Relaxed structures: ScZrRuAg

Films of ScZrRuAg with (110) faces were cut to different thicknesses. Each has the bulk's composition, and bare surfaces. The in-plane lattice was held at the bulk's, and all atoms relaxed.

ScZrRuAg (P4mm), relaxed in PBEsol:
{"group": "P4mm", "cell": {"a": 3.177, "c": 7.143}, "sites": [["Ag", "1b", 0.5, 0.5, 0.7284], ["Ru", "1b", 0.5, 0.5, 0.221], ["Sc", "1a", 0, 0, 0.9956], ["Zr", "1a", 0, 0, 0.4432]]}

ScZrRuAg (P4mm), relaxed in r2SCAN+D3(BJ):
{"group": "P4mm", "cell": {"a": 3.2, "c": 7.112}, "sites": [["Ag", "1b", 0.5, 0.5, 0.7291], ["Ru", "1b", 0.5, 0.5, 0.2218], ["Sc", "1a", 0, 0, 0.9937], ["Zr", "1a", 0, 0, 0.4437]]}

The (110) surface of ScZrRuAg (P4mm), 4.5 Å film, relaxed in r2SCAN:
8
Lattice="7.2005 0 0 0 4.5417 0 0 0 15.2463" pbc="T T F"
Zr 4.105 2.271 6.494
Sc 7.156 2.271 6.457
Ag 1.975 0 6.74
Ru 5.57 0 6.668
Ag 1.975 2.271 8.506
Ru 5.57 2.271 8.578
Zr 4.105 0 8.752
Sc 7.156 0 8.79

The (110) surface of ScZrRuAg (P4mm), 4.5 Å film, relaxed in PBEsol:
8
Lattice="7.1429 0 0 0 4.4924 0 0 0 15.2463" pbc="T T F"
Zr 4.061 2.246 6.498
Sc 7.105 2.246 6.461
Ag 1.962 0 6.749
Ru 5.528 0 6.675
Ag 1.962 2.246 8.497
Ru 5.528 2.246 8.571
Zr 4.061 0 8.749
Sc 7.105 0 8.785

The (110) surface of ScZrRuAg (P4mm), 4.5 Å film, relaxed in r2SCAN+D3(BJ):
8
Lattice="7.1104 0 0 0 4.5263 0 0 0 15.2463" pbc="T T F"
Sc 7.08 2.263 6.445
Zr 4.04 2.263 6.483
Ag 1.948 0 6.724
Ru 5.502 0 6.667
Ag 1.948 2.263 8.522
Ru 5.502 2.263 8.579
Zr 4.04 0 8.764
Sc 7.08 0 8.802

The (110) surface of ScZrRuAg (P4mm), 6.7 Å film, relaxed in r2SCAN:
12
Lattice="7.2005 0 0 0 4.5417 0 0 0 17.4926" pbc="T T F"
Zr 4.126 2.271 6.43
Sc 7.163 2.271 6.404
Ru 5.558 0 6.641
Ag 1.992 0 6.657
Zr 4.03 0 8.746
Sc 7.182 0 8.746
Ag 1.95 2.271 8.746
Ru 5.574 2.271 8.746
Ag 1.992 0 10.836
Ru 5.558 0 10.851
Zr 4.126 2.271 11.062
Sc 7.163 2.271 11.088

The (110) surface of ScZrRuAg (P4mm), 6.7 Å film, relaxed in PBEsol:
12
Lattice="7.1429 0 0 0 4.4924 0 0 0 17.4926" pbc="T T F"
Sc 7.115 2.246 6.425
Zr 4.079 2.246 6.456
Ag 1.977 0 6.677
Ru 5.515 0 6.655
Zr 3.984 0 8.746
Sc 7.133 0 8.746
Ag 1.936 2.246 8.746
Ru 5.539 2.246 8.746
Ag 1.977 0 10.815
Ru 5.515 0 10.838
Zr 4.079 2.246 11.037
Sc 7.115 2.246 11.068

The (110) surface of ScZrRuAg (P4mm), 6.7 Å film, relaxed in r2SCAN+D3(BJ):
12
Lattice="7.1104 0 0 0 4.5263 0 0 0 17.4926" pbc="T T F"
Zr 4.057 2.263 6.419
Sc 7.092 2.263 6.394
Ag 1.963 0 6.639
Ru 5.492 0 6.638
Zr 3.966 0 8.746
Sc 7.107 0 8.746
Ag 1.925 2.263 8.746
Ru 5.504 2.263 8.746
Ag 1.963 0 10.853
Ru 5.492 0 10.854
Zr 4.057 2.263 11.073
Sc 7.092 2.263 11.099

The (110) surface of ScZrRuAg (P4mm), 9.0 Å film, relaxed in r2SCAN:
16
Lattice="7.2005 0 0 0 4.5417 0 0 0 19.7389" pbc="T T F"
Zr 4.131 2.271 6.399
Sc 7.153 2.271 6.369
Ag 1.976 0 6.624
Ru 5.558 0 6.64
Ag 1.966 2.271 8.641
Sc 0.017 0 8.724
Zr 4.033 0 8.697
Ru 5.577 2.271 8.715
Ru 5.577 0 11.024
Sc 0.017 2.271 11.014
Zr 4.033 2.271 11.042
Ag 1.966 0 11.098
Ag 1.976 2.271 13.115
Ru 5.558 2.271 13.099
Zr 4.131 0 13.34
Sc 7.153 0 13.37

The (110) surface of ScZrRuAg (P4mm), 9.0 Å film, relaxed in PBEsol:
16
Lattice="7.1429 0 0 0 4.4924 0 0 0 19.7389" pbc="T T F"
Zr 4.086 2.246 6.435
Sc 7.105 2.246 6.401
Ag 1.963 0 6.655
Ru 5.517 0 6.663
Sc 0.021 0 8.737
Zr 3.987 0 8.714
Ag 1.951 2.246 8.667
Ru 5.536 2.246 8.726
Ru 5.536 0 11.013
Sc 0.021 2.246 11.002
Zr 3.987 2.246 11.025
Ag 1.951 0 11.072
Ag 1.963 2.246 13.084
Ru 5.517 2.246 13.076
Zr 4.086 0 13.303
Sc 7.105 0 13.337

The (110) surface of ScZrRuAg (P4mm), 9.0 Å film, relaxed in r2SCAN+D3(BJ):
16
Lattice="7.1104 0 0 0 4.5263 0 0 0 19.7389" pbc="T T F"
Zr 4.061 2.263 6.389
Sc 7.082 2.263 6.361
Ag 1.949 0 6.608
Ru 5.49 0 6.638
Sc 0.029 0 8.727
Zr 3.97 0 8.701
Ag 1.939 2.263 8.656
Ru 5.509 2.263 8.718
Ru 5.509 0 11.021
Sc 0.029 2.263 11.012
Zr 3.97 2.263 11.038
Ag 1.939 0 11.083
Ag 1.949 2.263 13.131
Ru 5.49 2.263 13.101
Zr 4.061 0 13.35
Sc 7.082 0 13.377
